Relaxed structures: Y3Ru2Al9

One point defect at a time was put into Y3Ru2Al9: Al vacancy (8-fold site); Al-on-Y antisite (17-fold site); Ru vacancy. The perfect cell has 28 atoms. Its lattice was held, and the atoms relaxed.

Y3Ru2Al9 (Immm), relaxed in r2SCAN:
{"group": "Immm", "cell": {"a": 4.306, "b": 9.55, "c": 12.42}, "sites": [["Al", "2d", 0, 0.5, 0], ["Al", "8l", 0, 0.2838, 0.1261], ["Al", "8l", 0, 0.3601, 0.3511], ["Ru", "4h", 0, 0.1727, 0.5], ["Y", "2a", 0, 0, 0], ["Y", "4i", 0, 0, 0.2974]]}

Y3Ru2Al9 (Immm), relaxed in PBEsol:
{"group": "Immm", "cell": {"a": 4.29, "b": 9.509, "c": 12.321}, "sites": [["Al", "2d", 0, 0.5, 0], ["Al", "8l", 0, 0.284, 0.1272], ["Al", "8l", 0, 0.3609, 0.352], ["Ru", "4h", 0, 0.1709, 0.5], ["Y", "2a", 0, 0, 0], ["Y", "4i", 0, 0, 0.2972]]}

A neutral Al vacancy (8-fold site) in Y3Ru2Al9 (Immm), 28-atom cell, relaxed in r2SCAN:
{"group": "C2/m", "cell": {"a": 13.146, "b": 9.55, "c": 8.612, "beta": 109.12}, "sites": [["Al", "2b", 0, 0.5, 0], ["Al", "8j", 0.1068, 0.3136, 0.5537], ["Al", "8j", 0.1264, 0.2781, 0.0634], ["Al", "8j", 0.1517, 0.1439, 0.8166], ["Al", "8j", 0.1575, 0.145, 0.3388], ["Ru", "8j", 0.0006, 0.3182, 0.2417], ["Y", "2a", 0, 0, 0], ["Y", "2c", 0, 0, 0.5], ["Y", "4i", 0.1968, 0.5, 0.3416], ["Y", "4i", 0.2009, 0.5, 0.858]]}

A neutral Al vacancy (8-fold site) in Y3Ru2Al9 (Immm), 28-atom cell, relaxed in PBEsol:
{"group": "C2/m", "cell": {"a": 13.047, "b": 9.509, "c": 8.58, "beta": 109.2}, "sites": [["Al", "2b", 0, 0.5, 0], ["Al", "8j", 0.1072, 0.3196, 0.554], ["Al", "8j", 0.1274, 0.2778, 0.0639], ["Al", "8j", 0.1497, 0.1436, 0.8143], ["Al", "8j", 0.1557, 0.1442, 0.3393], ["Ru", "8j", 0.0007, 0.3223, 0.2415], ["Y", "2a", 0, 0, 0], ["Y", "2c", 0, 0, 0.5], ["Y", "4i", 0.1978, 0.5, 0.3406], ["Y", "4i", 0.2025, 0.5, 0.8603]]}

A neutral Al-on-Y antisite (17-fold site) in Y3Ru2Al9 (Immm), 28-atom cell, relaxed in r2SCAN:
28
Lattice="-2.1531 4.7752 6.2102 -2.1531 -4.7752 6.2102 8.6124 0 0" pbc="T T T"
Y 0.003 0 0.033
Y 4.297 0 0.015
Al 2.116 -1.342 1.88
Al 6.49 -1.337 1.89
Al 2.116 1.342 1.88
Al 6.49 1.337 1.89
Y 4.297 0 3.676
Al 0.04 0 4.071
Al 2.129 -2.054 4.611
Al 6.482 -2.067 4.589
Al 2.129 2.054 4.611
Al 6.482 2.067 4.589
Ru -0.009 -1.6 6.116
Ru -0.009 1.6 6.116
Ru 4.312 -1.657 6.187
Al 2.178 0 6.228
Al 6.439 0 6.16
Ru 4.312 1.657 6.187
Al 2.149 -2.078 7.761
Al -2.152 -2.001 7.762
Al -2.152 2.001 7.762
Al 2.149 2.078 7.761
Y 0.019 0 8.727
Y 4.287 0 8.742
Al -2.15 -1.313 10.543
Al -2.15 1.313 10.543
Al 2.149 -1.335 10.566
Al 2.149 1.335 10.566

A neutral Al-on-Y antisite (17-fold site) in Y3Ru2Al9 (Immm), 28-atom cell, relaxed in PBEsol:
28
Lattice="-2.1449 4.7546 6.1605 -2.1449 -4.7546 6.1605 8.5797 0 0" pbc="T T T"
Y 0 0 0.042
Y 4.288 0 0.016
Al 2.117 -1.331 1.842
Al 2.117 1.331 1.842
Al 6.463 -1.325 1.866
Al 6.463 1.325 1.866
Y 4.283 0 3.647
Al 0.018 0 3.983
Al 6.454 -2.059 4.549
Al 6.454 2.059 4.549
Al 2.123 -2.043 4.561
Al 2.123 2.043 4.561
Ru -0.008 -1.578 6.068
Ru 4.295 -1.634 6.141
Al 6.412 0 6.118
Ru -0.008 1.578 6.068
Ru 4.295 1.634 6.141
Al 2.169 0 6.176
Al 2.143 -2.065 7.712
Al -2.142 -1.992 7.725
Al -2.142 1.992 7.725
Al 2.143 2.065 7.712
Y 0.02 0 8.659
Y 4.271 0 8.677
Al -2.142 -1.301 10.475
Al 2.141 -1.322 10.49
Al -2.142 1.301 10.475
Al 2.141 1.322 10.49

A neutral Ru vacancy in Y3Ru2Al9 (Immm), 28-atom cell, relaxed in r2SCAN:
27
Lattice="-2.1531 4.7752 6.2102 -2.1531 -4.7752 6.2102 8.6124 0 0" pbc="T T T"
Al 2.14 -1.388 1.831
Al 2.153 1.282 1.815
Al 6.468 -1.292 1.913
Al 6.453 1.356 1.877
Y 4.289 -0.014 3.702
Y 0.016 0.048 3.772
Al 2.134 -2.071 4.631
Al 6.483 -2.07 4.63
Al 2.21 2.079 4.587
Al 6.402 2.091 4.607
Y 2.228 -4.743 6.198
Y 6.384 -4.743 6.222
Ru 0 -1.715 6.21
Ru 4.306 -1.691 6.21
Al 2.245 -0.025 6.22
Al 6.367 -0.025 6.201
Ru 4.306 1.715 6.21
Al -2.134 -2.071 7.789
Al 2.13 -2.07 7.791
Al -2.21 2.079 7.833
Al 2.21 2.091 7.813
Y -0.016 0.048 8.648
Y 4.324 -0.014 8.718
Al 2.144 -1.292 10.507
Al 2.16 1.356 10.544
Al -2.14 -1.388 10.59
Al -2.153 1.282 10.605

A neutral Ru vacancy in Y3Ru2Al9 (Immm), 28-atom cell, relaxed in PBEsol:
27
Lattice="-2.1449 4.7546 6.1605 -2.1449 -4.7546 6.1605 8.5797 0 0" pbc="T T T"
Al 2.146 1.264 1.793
Al 6.443 -1.275 1.883
Al 6.428 1.349 1.856
Y 0.017 0.049 3.735
Y 4.271 -0.02 3.671
Al 0.012 3.37 4.394
Al 2.206 2.065 4.537
Al 2.123 -2.06 4.573
Al 6.46 -2.056 4.578
Al 6.374 2.077 4.568
Y 2.223 -4.717 6.148
Y 6.357 -4.717 6.173
Ru 0 -1.692 6.161
Ru 4.29 -1.666 6.161
Al 2.22 -0.024 6.165
Al 6.359 -0.024 6.156
Ru 4.29 1.686 6.161
Al -2.123 -2.06 7.748
Al 2.119 -2.056 7.743
Al -2.206 2.065 7.784
Al 2.206 2.077 7.753
Al -0.012 3.37 7.927
Y -0.017 0.049 8.586
Y 4.309 -0.02 8.65
Al 2.136 -1.275 10.438
Al -2.146 1.264 10.528
Al 2.152 1.349 10.465
